Computed properties of SrMgPt6O8 (Pm-3)

SrMgPt6O8 was built from CaPt3O4 (Pm-3n) by replacing 50% of the Ca by Sr in an ordered pattern, then replacing Sr by Mg, then replacing Ca by Sr.

The geometry is from PBE (VASP, 520 eV cutoff) under symmetry constraints. Values from the machine-learned potential MACE-MPA-0 follow a separate relaxation.

Computing times, on virtual CPUs of a shared server
Method | k-points | One run
PBE (VASP) | 5×5×5 | 2.8 min on 1 CPU
TPSS (VASP) | 5×5×5 | 6.4 min on 2 CPUs
MACE-MPA-0 | n/a | under 1 s on 1 CPU
One run is the wall time to compute the 16-atom cell from scratch, at fixed geometry with those k-points, plus any analysis of its bands, orbitals and charges, which differs between methods.

The density of states is a broadened average over interpolated bands, and can be 20% or more from the value at the Fermi level itself. In a related crystal, the density of states within 0.4 eV of E_F still moved on a denser k-mesh.

{"space_group": "Pm-3 (No. 200)", "abc_angstrom": [5.844, 5.844, 5.844], "angles": [90, 90, 90], "sites": [["O", "8i", 0.2331, 0.2331, 0.2331], ["Mg", "1a", 0, 0, 0], ["Sr", "1b", 0.5, 0.5, 0.5], ["Pt", "6f", 0, 0.5, 0.2452]]}

Property | Method and value
Formation energy (eV/atom) | PBE gives −0.956, MACE-MPA-0 gives −1.082
Volume per atom (Å³) | PBE gives 12.47, MACE-MPA-0 gives 12.45
Bulk modulus (GPa) | MACE-MPA-0 gives 177
Density of states within 0.4 eV of E_F (states/eV per atom) | PBE gives 0.23

It has no band gap in PBE, and the states at the Fermi level are mainly Pt d. Local-orbital LDA in the program SIESTA disagrees on the formation energy, giving −1.399 eV/atom.

At 0 K, MACE-MPA-0 finds no imaginary vibration at the zone centre.